Relaxed structures: Cd5ZnS4Te2

One point defect at a time was put into Cd5ZnS4Te2: S vacancy (site 2 of 4); S vacancy (site 3 of 4); Cd vacancy (site 2 of 5). The perfect cell has 36 atoms. Its lattice was held, and the atoms relaxed.

Cd5ZnS4Te2 (P3m1), relaxed in HSEsol (our DFT code):
{"group": "P3m1", "cell": {"a": 4.215, "c": 20.738}, "sites": [["Cd", "1a", 0, 0, 0.1681], ["Cd", "1a", 0, 0, 0.8185], ["Cd", "1b", "1/3", "2/3", 0.3623], ["Cd", "1b", "1/3", "2/3", 0.6601], ["Cd", "1b", "1/3", "2/3", 0.9757], ["S", "1a", 0, 0, 0.3984], ["S", "1a", 0, 0, 0.697], ["S", "1b", "1/3", "2/3", 0.5384], ["S", "1b", "1/3", "2/3", 0.8551], ["Te", "1a", 0, 0, 0.0349], ["Te", "1b", "1/3", "2/3", 0.2273], ["Zn", "1a", 0, 0, 0.5102]]}

Cd5ZnS4Te2 (P3m1), relaxed in LDA (CP2K):
{"group": "P3m1", "cell": {"a": 4.189, "c": 20.731}, "sites": [["Cd", "1a", 0, 0, 0.1822], ["Cd", "1a", 0, 0, 0.8319], ["Cd", "1b", "1/3", "2/3", 0.0247], ["Cd", "1b", "1/3", "2/3", 0.341], ["Cd", "1b", "1/3", "2/3", 0.6371], ["S", "1a", 0, 0, 0.3035], ["S", "1a", 0, 0, 0.6005], ["S", "1b", "1/3", "2/3", 0.1447], ["S", "1b", "1/3", "2/3", 0.4628], ["Te", "1a", 0, 0, 0.9646], ["Te", "1b", "1/3", "2/3", 0.7718], ["Zn", "1a", 0, 0, 0.4892]]}

A neutral S vacancy (site 2 of 4) in Cd5ZnS4Te2 (P3m1), 36-atom cell, relaxed in r2SCAN (our DFT code):
{"group": "P31m", "cell": {"a": 7.37, "c": 20.996}, "sites": [["Cd", "1a", 0, 0, 0.3661], ["Cd", "1a", 0, 0, 0.6608], ["Cd", "1a", 0, 0, 0.9326], ["Cd", "2b", "1/3", "2/3", 0.3566], ["Cd", "2b", "1/3", "2/3", 0.6677], ["Cd", "2b", "1/3", "2/3", 0.9823], ["Cd", "3c", 0, 0.3161, 0.8284], ["Cd", "3c", 0, 0.3214, 0.161], ["S", "1a", 0, 0, 0.5394], ["S", "2b", "1/3", "2/3", 0.5441], ["S", "2b", "1/3", "2/3", 0.8592], ["S", "3c", 0, 0.327, 0.7056], ["S", "3c", 0, 0.338, 0.3996], ["Te", "1a", 0, 0, 0.23], ["Te", "2b", "1/3", "2/3", 0.2196], ["Te", "3c", 0, 0.2999, 0.0258], ["Zn", "3c", 0, 0.3383, 0.5113]]}

A neutral S vacancy (site 2 of 4) in Cd5ZnS4Te2 (P3m1), 36-atom cell, relaxed in PBEsol (our DFT code):
{"group": "P31m", "cell": {"a": 7.294, "c": 20.83}, "sites": [["Cd", "1a", 0, 0, 0.3664], ["Cd", "1a", 0, 0, 0.6612], ["Cd", "1a", 0, 0, 0.9301], ["Cd", "2b", "1/3", "2/3", 0.3558], ["Cd", "2b", "1/3", "2/3", 0.668], ["Cd", "2b", "1/3", "2/3", 0.983], ["Cd", "3c", 0, 0.3159, 0.8289], ["Cd", "3c", 0, 0.3196, 0.1603], ["S", "1a", 0, 0, 0.5395], ["S", "2b", "1/3", "2/3", 0.5444], ["S", "2b", "1/3", "2/3", 0.8603], ["S", "3c", 0, 0.3271, 0.7062], ["S", "3c", 0, 0.3384, 0.3992], ["Te", "1a", 0, 0, 0.2305], ["Te", "2b", "1/3", "2/3", 0.2187], ["Te", "3c", 0, 0.2956, 0.0253], ["Zn", "3c", 0, 0.3383, 0.5117]]}

A neutral S vacancy (site 2 of 4) in Cd5ZnS4Te2 (P3m1), 36-atom cell, relaxed in HSE06 (our DFT code):
{"group": "P31m", "cell": {"a": 7.389, "c": 21.008}, "sites": [["Cd", "1a", 0, 0, 0.3643], ["Cd", "1a", 0, 0, 0.6617], ["Cd", "1a", 0, 0, 0.9345], ["Cd", "2b", "1/3", "2/3", 0.3568], ["Cd", "2b", "1/3", "2/3", 0.6668], ["Cd", "2b", "1/3", "2/3", 0.9838], ["Cd", "3c", 0, 0.3232, 0.1616], ["Cd", "3c", 0, 0.3236, 0.8275], ["S", "1a", 0, 0, 0.5402], ["S", "2b", "1/3", "2/3", 0.5438], ["S", "2b", "1/3", "2/3", 0.8602], ["S", "3c", 0, 0.3282, 0.7051], ["S", "3c", 0, 0.3369, 0.3987], ["Te", "1a", 0, 0, 0.2287], ["Te", "2b", "1/3", "2/3", 0.22], ["Te", "3c", 0, 0.3001, 0.0265], ["Zn", "3c", 0, 0.3372, 0.5109]]}

A neutral S vacancy (site 2 of 4) in Cd5ZnS4Te2 (P3m1), 36-atom cell, relaxed in HSEsol (our DFT code):
{"group": "P31m", "cell": {"a": 7.3, "c": 20.738}, "sites": [["Cd", "1a", 0, 0, 0.3654], ["Cd", "1a", 0, 0, 0.6615], ["Cd", "1a", 0, 0, 0.9338], ["Cd", "2b", "1/3", "2/3", 0.3563], ["Cd", "2b", "1/3", "2/3", 0.6678], ["Cd", "2b", "1/3", "2/3", 0.9827], ["Cd", "3c", 0, 0.3177, 0.8285], ["Cd", "3c", 0, 0.3215, 0.1611], ["S", "1a", 0, 0, 0.5397], ["S", "2b", "1/3", "2/3", 0.5442], ["S", "2b", "1/3", "2/3", 0.8595], ["S", "3c", 0, 0.3274, 0.7057], ["S", "3c", 0, 0.3377, 0.3987], ["Te", "1a", 0, 0, 0.2295], ["Te", "2b", "1/3", "2/3", 0.2192], ["Te", "3c", 0, 0.2993, 0.0258], ["Zn", "3c", 0, 0.3379, 0.5115]]}

A neutral S vacancy (site 3 of 4) in Cd5ZnS4Te2 (P3m1), 36-atom cell, relaxed in r2SCAN (our DFT code):
{"group": "P31m", "cell": {"a": 7.37, "c": 20.996}, "sites": [["Cd", "1a", 0, 0, 0.1643], ["Cd", "1a", 0, 0, 0.8196], ["Cd", "2b", "1/3", "2/3", 0.1788], ["Cd", "2b", "1/3", "2/3", 0.8152], ["Cd", "3c", 0, 0.6567, 0.9775], ["Cd", "3c", 0, 0.6711, 0.6548], ["Cd", "3c", 0, 0.7087, 0.3724], ["S", "1a", 0, 0, 0.6967], ["S", "2b", "1/3", "2/3", 0.3952], ["S", "2b", "1/3", "2/3", 0.6925], ["S", "3c", 0, 0.6637, 0.8557], ["S", "3c", 0, 0.6715, 0.5317], ["Te", "1a", 0, 0, 0.0315], ["Te", "2b", "1/3", "2/3", 0.0422], ["Te", "3c", 0, 0.6796, 0.2349], ["Zn", "1a", 0, 0, 0.4883], ["Zn", "2b", "1/3", "2/3", 0.5048]]}

A neutral S vacancy (site 3 of 4) in Cd5ZnS4Te2 (P3m1), 36-atom cell, relaxed in PBEsol (our DFT code):
{"group": "P31m", "cell": {"a": 7.294, "c": 20.83}, "sites": [["Cd", "1a", 0, 0, 0.1631], ["Cd", "1a", 0, 0, 0.8199], ["Cd", "2b", "1/3", "2/3", 0.1794], ["Cd", "2b", "1/3", "2/3", 0.8151], ["Cd", "3c", 0, 0.6553, 0.9775], ["Cd", "3c", 0, 0.6714, 0.6546], ["Cd", "3c", 0, 0.7121, 0.3725], ["S", "1a", 0, 0, 0.6969], ["S", "2b", "1/3", "2/3", 0.3945], ["S", "2b", "1/3", "2/3", 0.6924], ["S", "3c", 0, 0.6633, 0.8559], ["S", "3c", 0, 0.672, 0.5315], ["Te", "1a", 0, 0, 0.0309], ["Te", "2b", "1/3", "2/3", 0.043], ["Te", "3c", 0, 0.6817, 0.2351], ["Zn", "1a", 0, 0, 0.4886], ["Zn", "2b", "1/3", "2/3", 0.5046]]}

A neutral S vacancy (site 3 of 4) in Cd5ZnS4Te2 (P3m1), 36-atom cell, relaxed in HSE06 (our DFT code):
{"group": "P31m", "cell": {"a": 7.389, "c": 21.008}, "sites": [["Cd", "1a", 0, 0, 0.1648], ["Cd", "1a", 0, 0, 0.8194], ["Cd", "2b", "1/3", "2/3", 0.1773], ["Cd", "2b", "1/3", "2/3", 0.816], ["Cd", "3c", 0, 0.6587, 0.9776], ["Cd", "3c", 0, 0.6704, 0.6558], ["Cd", "3c", 0, 0.7023, 0.3703], ["S", "1a", 0, 0, 0.6968], ["S", "2b", "1/3", "2/3", 0.3954], ["S", "2b", "1/3", "2/3", 0.6935], ["S", "3c", 0, 0.6643, 0.8559], ["S", "3c", 0, 0.6704, 0.533], ["Te", "1a", 0, 0, 0.0321], ["Te", "2b", "1/3", "2/3", 0.0408], ["Te", "3c", 0, 0.6781, 0.2333], ["Zn", "1a", 0, 0, 0.4906], ["Zn", "2b", "1/3", "2/3", 0.5057]]}

A neutral S vacancy (site 3 of 4) in Cd5ZnS4Te2 (P3m1), 36-atom cell, relaxed in HSEsol (our DFT code):
{"group": "P31m", "cell": {"a": 7.3, "c": 20.738}, "sites": [["Cd", "1a", 0, 0, 0.1641], ["Cd", "1a", 0, 0, 0.8199], ["Cd", "2b", "1/3", "2/3", 0.1783], ["Cd", "2b", "1/3", "2/3", 0.8157], ["Cd", "3c", 0, 0.6571, 0.9777], ["Cd", "3c", 0, 0.6709, 0.6554], ["Cd", "3c", 0, 0.7066, 0.3713], ["S", "1a", 0, 0, 0.6969], ["S", "2b", "1/3", "2/3", 0.3947], ["S", "2b", "1/3", "2/3", 0.6929], ["S", "3c", 0, 0.6639, 0.8558], ["S", "3c", 0, 0.6715, 0.5323], ["Te", "1a", 0, 0, 0.0314], ["Te", "2b", "1/3", "2/3", 0.0418], ["Te", "3c", 0, 0.6796, 0.234], ["Zn", "1a", 0, 0, 0.4896], ["Zn", "2b", "1/3", "2/3", 0.5053]]}

A neutral Cd vacancy (site 2 of 5) in Cd5ZnS4Te2 (P3m1), 36-atom cell, relaxed in r2SCAN (our DFT code):
{"group": "P31m", "cell": {"a": 7.37, "c": 20.996}, "sites": [["Cd", "1a", 0, 0, 0.366], ["Cd", "1a", 0, 0, 0.6623], ["Cd", "2b", "1/3", "2/3", 0.3621], ["Cd", "2b", "1/3", "2/3", 0.6626], ["Cd", "2b", "1/3", "2/3", 0.9777], ["Cd", "3c", 0, 0.3195, 0.822], ["Cd", "3c", 0, 0.3295, 0.1605], ["S", "1a", 0, 0, 0.5381], ["S", "1a", 0, 0, 0.8637], ["S", "2b", "1/3", "2/3", 0.5387], ["S", "2b", "1/3", "2/3", 0.8574], ["S", "3c", 0, 0.3335, 0.6984], ["S", "3c", 0, 0.3351, 0.3986], ["Te", "1a", 0, 0, 0.2284], ["Te", "2b", "1/3", "2/3", 0.2237], ["Te", "3c", 0, 0.2859, 0.0293], ["Zn", "3c", 0, 0.3346, 0.5113]]}

A neutral Cd vacancy (site 2 of 5) in Cd5ZnS4Te2 (P3m1), 36-atom cell, relaxed in PBEsol (our DFT code):
{"group": "P31m", "cell": {"a": 7.294, "c": 20.83}, "sites": [["Cd", "1a", 0, 0, 0.3656], ["Cd", "1a", 0, 0, 0.6621], ["Cd", "2b", "1/3", "2/3", 0.3605], ["Cd", "2b", "1/3", "2/3", 0.6631], ["Cd", "2b", "1/3", "2/3", 0.9787], ["Cd", "3c", 0, 0.3188, 0.8229], ["Cd", "3c", 0, 0.328, 0.1591], ["S", "1a", 0, 0, 0.5381], ["S", "1a", 0, 0, 0.8668], ["S", "2b", "1/3", "2/3", 0.5392], ["S", "2b", "1/3", "2/3", 0.8581], ["S", "3c", 0, 0.3329, 0.6994], ["S", "3c", 0, 0.3356, 0.3982], ["Te", "1a", 0, 0, 0.2284], ["Te", "2b", "1/3", "2/3", 0.2225], ["Te", "3c", 0, 0.2794, 0.0282], ["Zn", "3c", 0, 0.3351, 0.5114]]}

A neutral Cd vacancy (site 2 of 5) in Cd5ZnS4Te2 (P3m1), 36-atom cell, relaxed in LDA (CP2K):
{"group": "P31m", "cell": {"a": 7.256, "c": 20.731}, "sites": [["Cd", "1a", 0, 0, 0.365], ["Cd", "1a", 0, 0, 0.6611], ["Cd", "2b", "1/3", "2/3", 0.3599], ["Cd", "2b", "1/3", "2/3", 0.6629], ["Cd", "2b", "1/3", "2/3", 0.979], ["Cd", "3c", 0, 0.3174, 0.8233], ["Cd", "3c", 0, 0.3284, 0.159], ["S", "1a", 0, 0, 0.5371], ["S", "1a", 0, 0, 0.8697], ["S", "2b", "1/3", "2/3", 0.5387], ["S", "2b", "1/3", "2/3", 0.8582], ["S", "3c", 0, 0.3323, 0.6997], ["S", "3c", 0, 0.3358, 0.3986], ["Te", "1a", 0, 0, 0.2282], ["Te", "2b", "1/3", "2/3", 0.2224], ["Te", "3c", 0, 0.2796, 0.0279], ["Zn", "3c", 0, 0.3354, 0.5115]]}
